AgInPCl (P3m1)

The starting structure is that of MgTe (P6_3mc), with Mg replaced by equal parts of Ag and In and Te replaced by equal parts of P and Cl in one ordered arrangement.

We optimised the atoms and lattice with plane-wave PBE in VASP, keeping the symmetry. We then ran the hybrid HSE06@PBE (GPAW) on the result. For comparison we relaxed it with the machine-learned potential PET-OMAD-S+D3(BJ).

Computing times, on virtual CPUs of a shared server
Method | k-points | One run
PBE (VASP) | 9×9×4 | not given
LAK (VASP) | 9×9×4 | not given
HSE06@PBE (GPAW) | 5×5×3 | 96 s on 2 CPUs
PET-OMAD-S+D3(BJ) | n/a | under 1 s on 1 CPU
One run is the wall time to compute the 4-atom cell from scratch, at fixed geometry with those k-points, plus any analysis of its bands, orbitals and charges, which differs between methods.

The formation energy's elemental references include orthorhombic P.

{"space_group": "P3m1 (No. 156)", "abc_angstrom": [4.211, 4.211, 7.085], "angles": [90, 90, 120], "sites": [["P", "1c", 0.6667, 0.3333, 0.8774], ["Cl", "1b", 0.3333, 0.6667, 0.3491], ["Ag", "1c", 0.6667, 0.3333, 0.5377], ["In", "1b", 0.3333, 0.6667, 0.9757]]}

In has 1 Cl at 2.65 and 3 P at 2.53 Å; Ag has 3 Cl at 2.77 and 1 P at 2.41 Å.

Property | Method and value
Band gap (eV) | PBE gives 0.82, HSE06@PBE gives 1.55
Formation energy (eV/atom) | PBE gives −0.369, PET-OMAD-S+D3(BJ) gives −0.259
Volume per atom (Å³) | PBE gives 27.20, PET-OMAD-S+D3(BJ) gives 24.87
Bulk modulus (GPa) | PBE gives 42, PET-OMAD-S+D3(BJ) gives 54
Harmonic-mean electron mass (m_e) | PBE gives 0.107
Harmonic-mean hole mass (m_e) | PBE gives 0.20

In PBE the gap is direct; the conduction edge is mainly In s and P s.

At 0 K, PBE finds a vibration that is very soft or unstable, though PBE in the program GPAW finds no imaginary vibration at the zone centre.